Relaxed structures: PbCo2F6

In PbCo2F6, every Co atom was replaced by Mn, Fe or Ni. Each began in the structure of PbCo2F6, and the atoms and the lattice relaxed within its symmetry.

PbCo2F6 (P-31m), spin-polarized, relaxed in PBEsol (VASP):
{"group": "P-31m", "cell": {"a": 5.277, "c": 5.32}, "sites": [["Co", "2d", "1/3", "2/3", 0.5], ["F", "6k", 0, 0.3607, 0.29], ["Pb", "1a", 0, 0, 0]]}

PbMn2F6 (P-31m), spin-polarized, relaxed in r2SCAN (VASP):
{"group": "P-31m", "cell": {"a": 5.574, "c": 5.166}, "sites": [["F", "6k", 0, 0.36, 0.2819], ["Mn", "2d", "1/3", "2/3", 0.5], ["Pb", "1a", 0, 0, 0]]}

PbFe2F6 (P-31m), spin-polarized, relaxed in PBEsol (VASP):
{"group": "P-31m", "cell": {"a": 5.193, "c": 5.6}, "sites": [["F", "6k", 0, 0.3564, 0.2863], ["Fe", "2d", "1/3", "2/3", 0.5], ["Pb", "1a", 0, 0, 0]]}

PbNi2F6 (P-31m), spin-polarized, relaxed in PBEsol (VASP):
{"group": "P-31m", "cell": {"a": 5.245, "c": 5.254}, "sites": [["F", "6k", 0, 0.3658, 0.2909], ["Ni", "2d", "1/3", "2/3", 0.5], ["Pb", "1a", 0, 0, 0]]}

PbMn2F6 (P-31m), held on the lattice of PbCo2F6, spin-polarized, relaxed in r2SCAN (VASP):
{"group": "P-31m", "cell": {"a": 5.376, "c": 5.214}, "sites": [["F", "6k", 0, 0.3643, 0.2749], ["Mn", "2d", "1/3", "2/3", 0.5], ["Pb", "1a", 0, 0, 0]]}

PbMn2F6 (P-31m), held on the lattice of PbCo2F6, spin-polarized, relaxed in PBEsol (VASP):
{"group": "P-31m", "cell": {"a": 5.277, "c": 5.32}, "sites": [["F", "6k", 0, 0.3633, 0.2751], ["Mn", "2d", "1/3", "2/3", 0.5], ["Pb", "1a", 0, 0, 0]]}
